Relaxed structures: Hf5ZrC4N2

In Hf5ZrC4N2, one C atom in 16 (site 1 of 4) was replaced by P, S or Cl. All runs used one cell of 48 atoms, in which the atoms and the lattice relaxed.

Hf5ZrC4N2 (P3m1), relaxed in r2SCAN:
{"group": "P3m1", "cell": {"a": 3.266, "c": 16.002}, "sites": [["C", "1a", 0, 0, 0.2504], ["C", "1a", 0, 0, 0.7477], ["C", "1b", "1/3", "2/3", 0.9227], ["C", "1c", "2/3", "1/3", 0.5783], ["Hf", "1a", 0, 0, 0.5008], ["Hf", "1a", 0, 0, 0.9998], ["Hf", "1b", "1/3", "2/3", 0.1696], ["Hf", "1b", "1/3", "2/3", 0.6663], ["Hf", "1c", "2/3", "1/3", 0.3311], ["N", "1b", "1/3", "2/3", 0.4156], ["N", "1c", "2/3", "1/3", 0.0852], ["Zr", "1c", "2/3", "1/3", 0.8326]]}

Hf5ZrC4N2 (P3m1), relaxed in PBEsol:
{"group": "P3m1", "cell": {"a": 3.245, "c": 15.885}, "sites": [["C", "1a", 0, 0, 0.252], ["C", "1a", 0, 0, 0.7497], ["C", "1b", "1/3", "2/3", 0.078], ["C", "1c", "2/3", "1/3", 0.4211], ["Hf", "1a", 0, 0, 0.4996], ["Hf", "1a", 0, 0, 0.9998], ["Hf", "1b", "1/3", "2/3", 0.334], ["Hf", "1b", "1/3", "2/3", 0.8308], ["Hf", "1c", "2/3", "1/3", 0.6685], ["N", "1b", "1/3", "2/3", 0.5843], ["N", "1c", "2/3", "1/3", 0.915], ["Zr", "1c", "2/3", "1/3", 0.1672]]}

Hf5ZrC4N2 (P3m1), relaxed in HSE06:
{"group": "P3m1", "cell": {"a": 3.263, "c": 15.983}, "sites": [["C", "1a", 0, 0, 0.9221], ["C", "1b", "1/3", "2/3", 0.5785], ["C", "1c", "2/3", "1/3", 0.2502], ["C", "1c", "2/3", "1/3", 0.7484], ["Hf", "1a", 0, 0, 0.1694], ["Hf", "1a", 0, 0, 0.6667], ["Hf", "1b", "1/3", "2/3", 0.3311], ["Hf", "1c", "2/3", "1/3", 0.501], ["Hf", "1c", "2/3", "1/3", 0.9994], ["N", "1a", 0, 0, 0.4157], ["N", "1b", "1/3", "2/3", 0.0849], ["Zr", "1b", "1/3", "2/3", 0.8326]]}

Hf5ZrC4N2 (P3m1), relaxed in HISS:
{"group": "P3m1", "cell": {"a": 3.256, "c": 15.953}, "sites": [["C", "1a", 0, 0, 0.2503], ["C", "1a", 0, 0, 0.7483], ["C", "1b", "1/3", "2/3", 0.9223], ["C", "1c", "2/3", "1/3", 0.5783], ["Hf", "1a", 0, 0, 0.5011], ["Hf", "1a", 0, 0, 0.9993], ["Hf", "1b", "1/3", "2/3", 0.1695], ["Hf", "1b", "1/3", "2/3", 0.6667], ["Hf", "1c", "2/3", "1/3", 0.331], ["N", "1b", "1/3", "2/3", 0.4157], ["N", "1c", "2/3", "1/3", 0.085], ["Zr", "1c", "2/3", "1/3", 0.8325]]}

P substituting for C (site 1 of 4) in Hf5ZrC4N2 (P3m1), 1 in 16, relaxed in r2SCAN:
{"group": "P3m1", "cell": {"a": 6.573, "c": 16.082}, "sites": [["C", "1a", 0, 0, 0.7477], ["C", "1b", "1/3", "2/3", 0.5801], ["C", "1c", "2/3", "1/3", 0.9209], ["C", "3d", 0.0001, 0.5, 0.2503], ["C", "3d", 0.1663, 0.3326, 0.9216], ["C", "3d", 0.3326, 0.1663, 0.5794], ["C", "3d", 0.5, 0, 0.7477], ["Hf", "1a", 0, 0, 0.5022], ["Hf", "1a", 0, 0, 0.9984], ["Hf", "1b", "1/3", "2/3", 0.3319], ["Hf", "1c", "2/3", "1/3", 0.1688], ["Hf", "1c", "2/3", "1/3", 0.6669], ["Hf", "3d", 0.0023, 0.5012, 0.5032], ["Hf", "3d", 0.1665, 0.3331, 0.667], ["Hf", "3d", 0.1753, 0.3506, 0.1651], ["Hf", "3d", 0.3507, 0.1754, 0.3356], ["Hf", "3d", 0.5012, 0.0024, 0.9973], ["N", "1b", "1/3", "2/3", 0.0817], ["N", "1c", "2/3", "1/3", 0.4193], ["N", "3d", 0.1683, 0.3365, 0.4179], ["N", "3d", 0.3366, 0.1683, 0.083], ["P", "1a", 0, 0, 0.2504], ["Zr", "1b", "1/3", "2/3", 0.8319], ["Zr", "3d", 0.3331, 0.1666, 0.8318]]}

P substituting for C (site 1 of 4) in Hf5ZrC4N2 (P3m1), 1 in 16, relaxed in PBEsol:
{"group": "P3m1", "cell": {"a": 6.53, "c": 15.963}, "sites": [["C", "1a", 0, 0, 0.748], ["C", "1b", "1/3", "2/3", 0.5807], ["C", "1c", "2/3", "1/3", 0.9201], ["C", "3d", 0, 0.5, 0.2503], ["C", "3d", 0.1663, 0.3326, 0.9208], ["C", "3d", 0.3326, 0.1663, 0.5801], ["C", "3d", 0.5, 0, 0.748], ["Hf", "1a", 0, 0, 0.5018], ["Hf", "1a", 0, 0, 0.9987], ["Hf", "1b", "1/3", "2/3", 0.332], ["Hf", "1c", "2/3", "1/3", 0.1686], ["Hf", "1c", "2/3", "1/3", 0.6668], ["Hf", "3d", 0.0022, 0.5011, 0.5029], ["Hf", "3d", 0.1666, 0.3331, 0.6668], ["Hf", "3d", 0.1752, 0.3505, 0.1643], ["Hf", "3d", 0.3505, 0.1753, 0.3364], ["Hf", "3d", 0.5011, 0.0023, 0.9976], ["N", "1b", "1/3", "2/3", 0.0811], ["N", "1c", "2/3", "1/3", 0.4197], ["N", "3d", 0.168, 0.3361, 0.4178], ["N", "3d", 0.3361, 0.168, 0.0829], ["P", "1a", 0, 0, 0.2503], ["Zr", "1b", "1/3", "2/3", 0.8321], ["Zr", "3d", 0.3331, 0.1666, 0.8321]]}

P substituting for C (site 1 of 4) in Hf5ZrC4N2 (P3m1), 1 in 16, relaxed in HSE06:
{"group": "P3m1", "cell": {"a": 6.566, "c": 16.061}, "sites": [["C", "1a", 0, 0, 0.7484], ["C", "1b", "1/3", "2/3", 0.5803], ["C", "1c", "2/3", "1/3", 0.9203], ["C", "3d", 0.0001, 0.5, 0.2502], ["C", "3d", 0.1663, 0.3326, 0.9211], ["C", "3d", 0.3326, 0.1663, 0.5796], ["C", "3d", 0.5, 0, 0.7484], ["Hf", "1a", 0, 0, 0.5023], ["Hf", "1a", 0, 0, 0.9981], ["Hf", "1b", "1/3", "2/3", 0.3318], ["Hf", "1c", "2/3", "1/3", 0.1686], ["Hf", "1c", "2/3", "1/3", 0.6673], ["Hf", "3d", 0.0023, 0.5012, 0.5033], ["Hf", "3d", 0.1666, 0.3331, 0.6674], ["Hf", "3d", 0.1753, 0.3505, 0.1649], ["Hf", "3d", 0.3506, 0.1753, 0.3355], ["Hf", "3d", 0.5012, 0.0023, 0.997], ["N", "1b", "1/3", "2/3", 0.0814], ["N", "1c", "2/3", "1/3", 0.4193], ["N", "3d", 0.1682, 0.3365, 0.418], ["N", "3d", 0.3365, 0.1682, 0.0827], ["P", "1a", 0, 0, 0.2503], ["Zr", "1b", "1/3", "2/3", 0.8319], ["Zr", "3d", 0.3331, 0.1666, 0.8318]]}

S substituting for C (site 1 of 4) in Hf5ZrC4N2 (P3m1), 1 in 16, relaxed in r2SCAN:
{"group": "P3m1", "cell": {"a": 6.568, "c": 16.068}, "sites": [["C", "1a", 0, 0, 0.7477], ["C", "1b", "1/3", "2/3", 0.5797], ["C", "1c", "2/3", "1/3", 0.9213], ["C", "3d", 0.0001, 0.5, 0.2503], ["C", "3d", 0.1663, 0.3326, 0.9218], ["C", "3d", 0.3326, 0.1663, 0.5791], ["C", "3d", 0.5, 0, 0.7477], ["Hf", "1a", 0, 0, 0.502], ["Hf", "1a", 0, 0, 0.9985], ["Hf", "1b", "1/3", "2/3", 0.3321], ["Hf", "1c", "2/3", "1/3", 0.1686], ["Hf", "1c", "2/3", "1/3", 0.667], ["Hf", "3d", 0.0017, 0.5009, 0.5032], ["Hf", "3d", 0.1666, 0.3331, 0.6669], ["Hf", "3d", 0.1769, 0.3539, 0.1651], ["Hf", "3d", 0.3541, 0.177, 0.3355], ["Hf", "3d", 0.5009, 0.0018, 0.9973], ["N", "1b", "1/3", "2/3", 0.0819], ["N", "1c", "2/3", "1/3", 0.419], ["N", "3d", 0.1674, 0.3348, 0.4169], ["N", "3d", 0.3348, 0.1674, 0.084], ["S", "1a", 0, 0, 0.2504], ["Zr", "1b", "1/3", "2/3", 0.8319], ["Zr", "3d", 0.3331, 0.1666, 0.8319]]}

S substituting for C (site 1 of 4) in Hf5ZrC4N2 (P3m1), 1 in 16, relaxed in PBEsol:
{"group": "P3m1", "cell": {"a": 6.524, "c": 15.95}, "sites": [["C", "1a", 0, 0, 0.748], ["C", "1b", "1/3", "2/3", 0.5804], ["C", "1c", "2/3", "1/3", 0.9205], ["C", "3d", 0.0001, 0.5, 0.2503], ["C", "3d", 0.1663, 0.3326, 0.9211], ["C", "3d", 0.3326, 0.1663, 0.5798], ["C", "3d", 0.5, 0, 0.748], ["Hf", "1a", 0, 0, 0.5017], ["Hf", "1a", 0, 0, 0.9988], ["Hf", "1b", "1/3", "2/3", 0.3323], ["Hf", "1c", "2/3", "1/3", 0.1683], ["Hf", "1c", "2/3", "1/3", 0.6668], ["Hf", "3d", 0.0016, 0.5008, 0.5028], ["Hf", "3d", 0.1666, 0.3332, 0.6667], ["Hf", "3d", 0.1764, 0.3529, 0.1645], ["Hf", "3d", 0.353, 0.1765, 0.3362], ["Hf", "3d", 0.5008, 0.0016, 0.9977], ["N", "1b", "1/3", "2/3", 0.0814], ["N", "1c", "2/3", "1/3", 0.4194], ["N", "3d", 0.1673, 0.3346, 0.417], ["N", "3d", 0.3346, 0.1673, 0.0838], ["S", "1a", 0, 0, 0.2504], ["Zr", "1b", "1/3", "2/3", 0.8321], ["Zr", "3d", 0.3332, 0.1666, 0.8322]]}

S substituting for C (site 1 of 4) in Hf5ZrC4N2 (P3m1), 1 in 16, relaxed in HSE06:
{"group": "P3m1", "cell": {"a": 6.561, "c": 16.046}, "sites": [["C", "1a", 0, 0, 0.7484], ["C", "1b", "1/3", "2/3", 0.5799], ["C", "1c", "2/3", "1/3", 0.9207], ["C", "3d", 0.0001, 0.5, 0.2502], ["C", "3d", 0.1663, 0.3326, 0.9213], ["C", "3d", 0.3326, 0.1663, 0.5793], ["C", "3d", 0.5, 0, 0.7484], ["Hf", "1a", 0, 0, 0.5022], ["Hf", "1a", 0, 0, 0.9982], ["Hf", "1b", "1/3", "2/3", 0.332], ["Hf", "1c", "2/3", "1/3", 0.1684], ["Hf", "1c", "2/3", "1/3", 0.6674], ["Hf", "3d", 0.0016, 0.5008, 0.5033], ["Hf", "3d", 0.1666, 0.3331, 0.6673], ["Hf", "3d", 0.1767, 0.3535, 0.165], ["Hf", "3d", 0.3536, 0.1768, 0.3354], ["Hf", "3d", 0.5008, 0.0017, 0.997], ["N", "1b", "1/3", "2/3", 0.0817], ["N", "1c", "2/3", "1/3", 0.419], ["N", "3d", 0.1674, 0.3347, 0.4169], ["N", "3d", 0.3347, 0.1674, 0.0838], ["S", "1a", 0, 0, 0.2503], ["Zr", "1b", "1/3", "2/3", 0.8318], ["Zr", "3d", 0.3331, 0.1666, 0.8319]]}

Cl substituting for C (site 1 of 4) in Hf5ZrC4N2 (P3m1), 1 in 16, relaxed in r2SCAN:
{"group": "P3m1", "cell": {"a": 6.573, "c": 16.04}, "sites": [["C", "1a", 0, 0, 0.7478], ["C", "1b", "1/3", "2/3", 0.5793], ["C", "1c", "2/3", "1/3", 0.9216], ["C", "3d", 0.0001, 0.5001, 0.2503], ["C", "3d", 0.1661, 0.3323, 0.9217], ["C", "3d", 0.3323, 0.1661, 0.5792], ["C", "3d", 0.5, 0, 0.7477], ["Cl", "1a", 0, 0, 0.2505], ["Hf", "1a", 0, 0, 0.501], ["Hf", "1a", 0, 0, 0.9996], ["Hf", "1b", "1/3", "2/3", 0.3319], ["Hf", "1c", "2/3", "1/3", 0.1688], ["Hf", "1c", "2/3", "1/3", 0.667], ["Hf", "3d", 0.0007, 0.5003, 0.5027], ["Hf", "3d", 0.1665, 0.333, 0.6666], ["Hf", "3d", 0.1814, 0.3628, 0.1642], ["Hf", "3d", 0.3632, 0.1816, 0.3365], ["Hf", "3d", 0.5004, 0.0007, 0.9978], ["N", "1b", "1/3", "2/3", 0.08], ["N", "1c", "2/3", "1/3", 0.4211], ["N", "3d", 0.1659, 0.3318, 0.4158], ["N", "3d", 0.3317, 0.1659, 0.0851], ["Zr", "1b", "1/3", "2/3", 0.8319], ["Zr", "3d", 0.333, 0.1665, 0.8323]]}

Cl substituting for C (site 1 of 4) in Hf5ZrC4N2 (P3m1), 1 in 16, relaxed in PBEsol:
{"group": "P3m1", "cell": {"a": 6.529, "c": 15.924}, "sites": [["C", "1a", 0, 0, 0.7481], ["C", "1b", "1/3", "2/3", 0.58], ["C", "1c", "2/3", "1/3", 0.9209], ["C", "3d", 0.0001, 0.5, 0.2503], ["C", "3d", 0.1662, 0.3323, 0.921], ["C", "3d", 0.3323, 0.1662, 0.5799], ["C", "3d", 0.5, 0, 0.748], ["Cl", "1a", 0, 0, 0.2504], ["Hf", "1a", 0, 0, 0.5008], ["Hf", "1a", 0, 0, 0.9997], ["Hf", "1b", "1/3", "2/3", 0.3321], ["Hf", "1c", "2/3", "1/3", 0.1685], ["Hf", "1c", "2/3", "1/3", 0.6668], ["Hf", "3d", 0.0006, 0.5003, 0.5023], ["Hf", "3d", 0.1665, 0.333, 0.6664], ["Hf", "3d", 0.1805, 0.361, 0.1637], ["Hf", "3d", 0.3613, 0.1806, 0.3369], ["Hf", "3d", 0.5003, 0.0007, 0.9982], ["N", "1b", "1/3", "2/3", 0.0798], ["N", "1c", "2/3", "1/3", 0.421], ["N", "3d", 0.1659, 0.3317, 0.4159], ["N", "3d", 0.3317, 0.1659, 0.0848], ["Zr", "1b", "1/3", "2/3", 0.8321], ["Zr", "3d", 0.333, 0.1665, 0.8325]]}

Cl substituting for C (site 1 of 4) in Hf5ZrC4N2 (P3m1), 1 in 16, relaxed in HSE06:
{"group": "P3m1", "cell": {"a": 6.566, "c": 16.018}, "sites": [["C", "1a", 0, 0, 0.7485], ["C", "1b", "1/3", "2/3", 0.5796], ["C", "1c", "2/3", "1/3", 0.9211], ["C", "3d", 0.0001, 0.5001, 0.2502], ["C", "3d", 0.1661, 0.3323, 0.9212], ["C", "3d", 0.3323, 0.1661, 0.5794], ["C", "3d", 0.5, 0, 0.7484], ["Cl", "1a", 0, 0, 0.2504], ["Hf", "1a", 0, 0, 0.5011], ["Hf", "1a", 0, 0, 0.9992], ["Hf", "1b", "1/3", "2/3", 0.3319], ["Hf", "1c", "2/3", "1/3", 0.1685], ["Hf", "1c", "2/3", "1/3", 0.6673], ["Hf", "3d", 0.0005, 0.5003, 0.5027], ["Hf", "3d", 0.1665, 0.333, 0.6669], ["Hf", "3d", 0.1812, 0.3623, 0.1643], ["Hf", "3d", 0.3627, 0.1813, 0.3362], ["Hf", "3d", 0.5003, 0.0006, 0.9976], ["N", "1b", "1/3", "2/3", 0.0798], ["N", "1c", "2/3", "1/3", 0.421], ["N", "3d", 0.1659, 0.3318, 0.4158], ["N", "3d", 0.3318, 0.1659, 0.0848], ["Zr", "1b", "1/3", "2/3", 0.8319], ["Zr", "3d", 0.333, 0.1665, 0.8323]]}

Cl substituting for C (site 1 of 4) in Hf5ZrC4N2 (P3m1), 1 in 16, relaxed in HISS:
{"group": "P3m1", "cell": {"a": 6.553, "c": 15.986}, "sites": [["C", "1a", 0, 0, 0.7484], ["C", "1b", "1/3", "2/3", 0.5793], ["C", "1c", "2/3", "1/3", 0.9213], ["C", "3d", 0.0001, 0.5001, 0.2502], ["C", "3d", 0.1661, 0.3323, 0.9215], ["C", "3d", 0.3323, 0.1661, 0.5792], ["C", "3d", 0.5, 0, 0.7483], ["Cl", "1a", 0, 0, 0.2504], ["Hf", "1a", 0, 0, 0.5012], ["Hf", "1a", 0, 0, 0.9992], ["Hf", "1b", "1/3", "2/3", 0.3318], ["Hf", "1c", "2/3", "1/3", 0.1687], ["Hf", "1c", "2/3", "1/3", 0.6673], ["Hf", "3d", 0.0006, 0.5003, 0.5027], ["Hf", "3d", 0.1665, 0.333, 0.6669], ["Hf", "3d", 0.1812, 0.3625, 0.1645], ["Hf", "3d", 0.3628, 0.1814, 0.336], ["Hf", "3d", 0.5003, 0.0006, 0.9976], ["N", "1b", "1/3", "2/3", 0.0799], ["N", "1c", "2/3", "1/3", 0.4209], ["N", "3d", 0.1659, 0.3318, 0.4158], ["N", "3d", 0.3318, 0.1659, 0.0849], ["Zr", "1b", "1/3", "2/3", 0.8319], ["Zr", "3d", 0.333, 0.1665, 0.8323]]}
